Monoclinic AuInS4 from first principles

This crystal was modelled from AuInTe4 (C2/m) by replacing Te by S.

The geometry is from PBEsol (420 eV cutoff) under symmetry constraints. Values from the hybrid HSEsol+SOC and r2SCAN follow a separate relaxation.

Computing times, on virtual CPUs of a shared AMD EPYC server
Method | k-points | One run
PBEsol | 10×10×10 | 78 s on 1 CPU
r2SCAN | 10×10×10 | 78 s on 1 CPU
HSEsol+SOC | 8×8×8 | 3 min on 16 CPUs
One run is the wall time to compute the 6-atom cell from scratch, at fixed geometry with those k-points, plus any analysis of its bands, orbitals and charges, which differs between methods.

A machine-learned potential finds that this structure, once disturbed, distorts and gains at least 56 meV per atom. The formation energy's elemental references include the S8 molecule. HSEsol+SOC tends to make a metal's bands too wide and its moments too large, so a GGA is often nearer to measurement. HSEsol is HSE06's screened hybrid on PBEsol in place of PBE. The density of states is a broadened average over interpolated bands, and can be 20% or more from the value at the Fermi level itself.

The crystal is monoclinic, C2/m (No. 12), with a = 11.459 Å, b = 3.690 Å, c = 6.649 Å, β = 121.3°. Its sites are In 2d (0, 1/2, 1/2); S 4i (0.1200, 0, 0.407), 4i (0.3163, 0, 0.021); Au 2a (0, 0, 0).

Method | Formation energy (eV/atom) | Volume per atom (Å³) | Density of states at E_F (states/eV per atom) | Highest phonon at Γ (cm⁻¹)
PBEsol | −0.138 | 20.02 | 0.29 | 336
HSEsol+SOC | n/a | 20.30 | 0.19 | n/a
r2SCAN | −0.178 | 21.41 | 0.33 | 348

It has no band gap in PBEsol, and the states at the Fermi level are mainly S p. It has none in HSEsol+SOC either. The hybrid HSE06 in a DFT program has no result, as it relaxes the crystal to another structure. The machine-learned potential SevenNet-0 has no result, as it relaxes the crystal to another structure.

At 0 K, PBEsol finds it unstable, with imaginary vibration at the zone centre (down to 263i cm⁻¹).